Relaxed structures: K2H4CdCr2O10

The amount of Cs in K2H4CdCr2O10 was varied, by putting it in place of one K atom in cells of 57 and 38 atoms. In each cell the atoms and the lattice relaxed.

K2H4CdCr2O10 (P-1), relaxed in PBEsol:
{"group": "P-1", "cell": {"a": 5.929, "b": 6.391, "c": 7.584, "alpha": 110.07, "beta": 96.38, "gamma": 109.87}, "sites": [["Cd", "1a", 0, 0, 0], ["Cr", "2i", 0.3228, 0.645, 0.759], ["H", "2i", 0.0638, 0.1494, 0.6872], ["H", "2i", 0.1316, 0.1325, 0.4047], ["K", "2i", 0.3548, 0.7106, 0.239], ["O", "2i", 0.0693, 0.975, 0.2859], ["O", "2i", 0.1114, 0.6785, 0.8793], ["O", "2i", 0.2358, 0.3507, 0.6222], ["O", "2i", 0.3551, 0.798, 0.6266], ["O", "2i", 0.4106, 0.2632, 0.0828]]}

K2H4CdCr2O10 (P-1), relaxed in r2SCAN:
{"group": "P-1", "cell": {"a": 5.906, "b": 6.418, "c": 7.574, "alpha": 109.39, "beta": 96.6, "gamma": 109.65}, "sites": [["Cd", "1a", 0, 0, 0], ["Cr", "2i", 0.3232, 0.6531, 0.7597], ["H", "2i", 0.0618, 0.1472, 0.6831], ["H", "2i", 0.1257, 0.1279, 0.4016], ["K", "2i", 0.3532, 0.7044, 0.241], ["O", "2i", 0.0683, 0.9731, 0.2896], ["O", "2i", 0.1099, 0.6805, 0.8798], ["O", "2i", 0.2391, 0.3661, 0.6205], ["O", "2i", 0.3548, 0.8117, 0.6315], ["O", "2i", 0.4104, 0.2599, 0.0826]]}

Cs substituting for K in K2H4CdCr2O10 (P-1), 16.7% Cs, relaxed in HSE06:
57
Lattice="3.0545 -3.1072 -6.9496 -5.1202 3.1824 -7.1701 9.7059 6.0575 -0.0634" pbc="T T T"
O -0.22 1.353 -13.488
Cr 1.056 1.413 -12.456
K 4.209 3.645 -12.489
O 7.857 5.172 -12.131
H 7.343 4.35 -11.948
O 1.087 0.115 -11.537
O 0.899 2.754 -11.531
H 7.767 5.752 -11.347
H 0.798 3.515 -9.962
H 6.672 3.526 -9.92
O 3.78 2.907 -9.762
O 7.714 6.437 -9.737
O 3.953 0.254 -9.643
O -2.217 3.024 -9.516
H 1.142 4.945 -9.378
H 7.108 4.909 -9.297
O 0.66 4.107 -9.193
O 6.615 4.079 -9.112
K 4.242 5.583 -8.853
K 0.53 -0.546 -8.761
Cr 3.763 1.643 -8.798
Cr -2.194 1.671 -8.684
O 2.334 1.568 -7.984
O 6.095 7.564 -7.923
O 8.315 1.458 -7.846
O 5.005 1.727 -7.725
O -0.936 1.682 -7.631
Cd 0.85 3.107 -7.154
Cd 4.607 9.198 -7.242
Cd 6.778 3.039 -7.082
O 2.629 4.447 -6.496
O 8.513 4.372 -6.434
O -0.617 4.67 -6.388
O 1.477 -1.635 -6.252
O 5.287 4.622 -6.256
Cr 9.805 4.395 -5.417
Cr 3.868 4.584 -5.425
K 7.12 6.634 -5.41
Cs 3.357 0.519 -5.234
O 6.935 1.992 -5.051
O 0.872 2.181 -5.094
H 0.426 1.33 -4.909
H 6.511 1.133 -4.838
O 3.667 5.994 -4.61
O 0.008 -0.287 -4.468
O 9.795 3.121 -4.464
O 3.86 3.373 -4.397
H 6.868 2.56 -4.256
H 0.806 2.739 -4.29
H -0.054 0.412 -2.837
O 6.692 5.929 -2.672
O 6.837 3.278 -2.639
H 0.346 1.813 -2.233
O -0.14 0.981 -2.043
K 3.43 2.532 -1.691
Cr 6.673 4.639 -1.74
O 7.932 4.674 -0.684

Cs substituting for K in K2H4CdCr2O10 (P-1), 16.7% Cs, relaxed in PBEsol:
57
Lattice="3.0557 -3.0805 -6.8529 -5.0812 3.0966 -7.0266 9.6859 5.981 -0.0615" pbc="T T T"
O -0.175 1.285 -13.281
K 4.245 3.568 -12.293
Cr 1.102 1.352 -12.225
O 7.911 5.044 -11.931
H 7.361 4.214 -11.746
O 1.144 0.036 -11.3
O 0.914 2.708 -11.285
H 7.812 5.638 -11.127
H 0.787 3.419 -9.816
H 6.651 3.442 -9.791
O 3.773 2.867 -9.644
O 7.74 6.277 -9.612
O 3.984 0.177 -9.53
O -2.213 2.973 -9.376
H 1.158 4.875 -9.214
H 7.113 4.847 -9.148
O 0.642 4.026 -9.027
O 6.589 4.007 -8.96
Cr 3.761 1.583 -8.674
K 4.241 5.448 -8.678
K 0.531 -0.588 -8.608
Cr -2.177 1.6 -8.543
O 2.315 1.483 -7.867
O 6.077 7.389 -7.785
O 8.28 1.393 -7.74
O 4.999 1.678 -7.574
O -0.918 1.617 -7.467
Cd 4.631 9.038 -7.1
Cd 0.867 3.032 -7.032
Cd 6.777 2.978 -6.969
O 8.514 4.308 -6.358
O 2.65 4.356 -6.403
O -0.557 4.611 -6.248
O 1.514 -1.602 -6.147
O 5.323 4.565 -6.13
Cr 9.804 4.334 -5.315
Cr 3.885 4.504 -5.306
K 7.144 6.542 -5.32
Cs 3.377 0.509 -5.174
O 6.963 1.945 -4.976
O 0.916 2.113 -5.011
H 6.509 1.073 -4.76
H 0.45 1.244 -4.821
O 3.654 5.929 -4.477
O 9.795 3.041 -4.357
O 0.002 -0.255 -4.35
O 3.883 3.276 -4.269
H 6.891 2.525 -4.16
H 0.854 2.681 -4.183
H -0.071 0.39 -2.821
O 6.672 5.875 -2.66
O 6.847 3.189 -2.638
H 0.349 1.815 -2.196
O -0.165 0.97 -2.005
Cr 6.655 4.565 -1.724
K 3.407 2.477 -1.644
O 7.911 4.607 -0.642

Cs substituting for K in K2H4CdCr2O10 (P-1), 16.7% Cs, relaxed in r2SCAN:
57
Lattice="3.0681 -3.1606 -6.9193 -5.0391 3.0665 -7.0169 9.6448 6.0215 -0.0462" pbc="T T T"
O -0.124 1.161 -13.326
Cr 1.162 1.207 -12.283
K 4.261 3.452 -12.323
O 7.918 4.979 -11.94
H 7.38 4.167 -11.763
O 1.218 -0.13 -11.391
O 0.994 2.528 -11.309
H 7.789 5.589 -11.181
H 0.864 3.373 -9.818
H 6.679 3.417 -9.819
O 3.983 0.196 -9.591
O 3.754 2.875 -9.645
O 7.717 6.365 -9.642
O -2.216 2.996 -9.298
H 1.172 4.826 -9.25
H 7.105 4.815 -9.207
O 0.674 3.991 -9.076
O 6.6 3.99 -9.023
K 0.552 -0.623 -8.678
Cr 3.757 1.569 -8.706
K 4.243 5.456 -8.708
Cr -2.159 1.588 -8.531
O 2.314 1.44 -7.896
O 8.255 1.35 -7.778
O 6.061 7.374 -7.756
O 4.999 1.647 -7.611
O -0.893 1.569 -7.464
Cd 4.635 9.04 -7.079
Cd 6.769 2.944 -7.005
Cd 0.89 2.991 -7.048
O 2.662 4.324 -6.416
O 8.499 4.268 -6.387
O -0.521 4.568 -6.255
O 1.538 -1.691 -6.22
O 5.333 4.533 -6.152
Cr 9.798 4.271 -5.357
Cr 3.9 4.464 -5.322
K 7.129 6.492 -5.29
Cs 3.384 0.417 -5.155
O 6.932 1.897 -4.984
O 0.94 2.084 -4.99
H 6.508 1.036 -4.766
H 0.457 1.248 -4.814
O 3.672 5.87 -4.48
O 0.052 -0.385 -4.385
O 9.8 2.961 -4.424
O 3.907 3.227 -4.299
H 6.837 2.486 -4.203
H 0.828 2.672 -4.209
H -0.032 0.382 -2.815
O 6.799 3.275 -2.645
O 6.618 5.95 -2.61
H 0.353 1.796 -2.221
O -0.156 0.973 -2.039
K 3.396 2.527 -1.652
Cr 6.612 4.621 -1.705
O 7.874 4.642 -0.63

Cs substituting for K in K2H4CdCr2O10 (P-1), 25% Cs, relaxed in HSE06:
38
Lattice="3.7201 6.1701 -0.1328 3.0587 -3.1215 -6.9637 -5.1403 3.2537 -7.2156" pbc="T T T"
O 1.79 5.26 -12.255
H 1.371 4.396 -12.051
O 0.879 2.816 -11.593
H 1.706 5.826 -11.46
H 0.767 3.583 -10.02
O 3.798 2.946 -9.783
O 1.678 6.548 -9.836
O -2.229 3.031 -9.6
H 1.108 5.011 -9.422
O 0.627 4.17 -9.247
K -1.751 5.764 -8.915
K 0.532 -0.519 -8.793
Cr 3.758 1.673 -8.828
Cr -2.22 1.696 -8.741
O 2.329 1.62 -8.012
O 0.089 7.745 -8.03
O 5.006 1.717 -7.759
O -0.952 1.714 -7.698
Cd -1.406 9.391 -7.353
Cd 0.815 3.158 -7.211
O -3.338 4.531 -6.567
O 2.556 4.513 -6.518
O -0.678 4.709 -6.44
O 1.501 -1.619 -6.234
Cr -2.05 4.585 -5.544
Cr 3.831 4.598 -5.487
K 1.127 6.789 -5.54
Cs 3.352 0.554 -5.261
O 0.869 2.272 -5.146
H 0.43 1.414 -4.959
O -2.025 3.292 -4.617
O 0.012 -0.146 -4.549
O 3.802 3.405 -4.439
H 0.801 2.826 -4.342
H -0.059 0.466 -2.859
O 0.859 3.409 -2.721
H 0.331 1.859 -2.244
O -0.127 1.012 -2.049

Cs substituting for K in K2H4CdCr2O10 (P-1), 25% Cs, relaxed in PBEsol:
38
Lattice="3.7207 6.0819 -0.1168 3.0617 -3.0941 -6.866 -5.097 3.1655 -7.0667" pbc="T T T"
O 1.872 5.124 -12.033
H 1.42 4.248 -11.828
O 0.902 2.773 -11.344
H 1.779 5.705 -11.219
H 0.764 3.488 -9.873
O 3.795 2.906 -9.657
O 1.73 6.376 -9.696
O -2.214 2.982 -9.455
H 1.129 4.942 -9.258
O 0.616 4.091 -9.082
Cr 3.761 1.612 -8.698
K -1.732 5.619 -8.724
K 0.533 -0.568 -8.633
Cr -2.196 1.624 -8.597
O 2.314 1.534 -7.889
O 0.097 7.561 -7.875
O 5.006 1.667 -7.603
O -0.928 1.647 -7.53
Cd -1.359 9.215 -7.189
Cd 0.836 3.085 -7.09
O -3.289 4.433 -6.45
O 2.576 4.432 -6.423
O -0.614 4.649 -6.299
O 1.537 -1.591 -6.123
Cr -2 4.498 -5.406
Cr 3.848 4.518 -5.365
K 1.17 6.688 -5.433
Cs 3.373 0.54 -5.2
O 0.92 2.205 -5.061
H 0.454 1.333 -4.869
O -1.964 3.187 -4.472
O 0.003 -0.124 -4.422
O 3.818 3.306 -4.31
H 0.852 2.769 -4.232
H -0.077 0.445 -2.843
O 0.892 3.305 -2.701
H 0.335 1.859 -2.205
O -0.154 1 -2.009

Cs substituting for K in K2H4CdCr2O10 (P-1), 25% Cs, relaxed in r2SCAN:
38
Lattice="3.6994 6.1306 -0.0853 3.0719 -3.1727 -6.9341 -5.0583 3.1484 -7.068" pbc="T T T"
O 1.872 5.069 -12.042
H 1.452 4.204 -11.835
O 0.975 2.611 -11.381
H 1.756 5.658 -11.264
H 0.833 3.461 -9.887
O 3.772 2.92 -9.664
O 1.723 6.458 -9.702
O -2.213 2.997 -9.403
H 1.143 4.91 -9.302
O 0.644 4.074 -9.139
K 0.559 -0.594 -8.708
Cr 3.75 1.605 -8.737
K -1.712 5.642 -8.741
Cr -2.181 1.613 -8.594
O 2.306 1.501 -7.923
O 0.095 7.569 -7.838
O 4.999 1.639 -7.648
O -0.909 1.607 -7.534
Cd -1.34 9.243 -7.164
Cd 0.85 3.053 -7.115
O -3.259 4.408 -6.44
O 2.583 4.404 -6.448
O -0.586 4.615 -6.315
O 1.562 -1.67 -6.199
Cr -1.961 4.447 -5.407
Cr 3.86 4.488 -5.397
K 1.162 6.652 -5.398
Cs 3.382 0.468 -5.191
O 0.939 2.192 -5.051
H 0.462 1.348 -4.873
O 0.043 -0.213 -4.487
O -1.916 3.115 -4.506
H 0.827 2.774 -4.266
O 3.838 3.276 -4.345
H -0.043 0.443 -2.847
O 0.869 3.407 -2.699
H 0.334 1.847 -2.236
O -0.138 1.004 -2.045
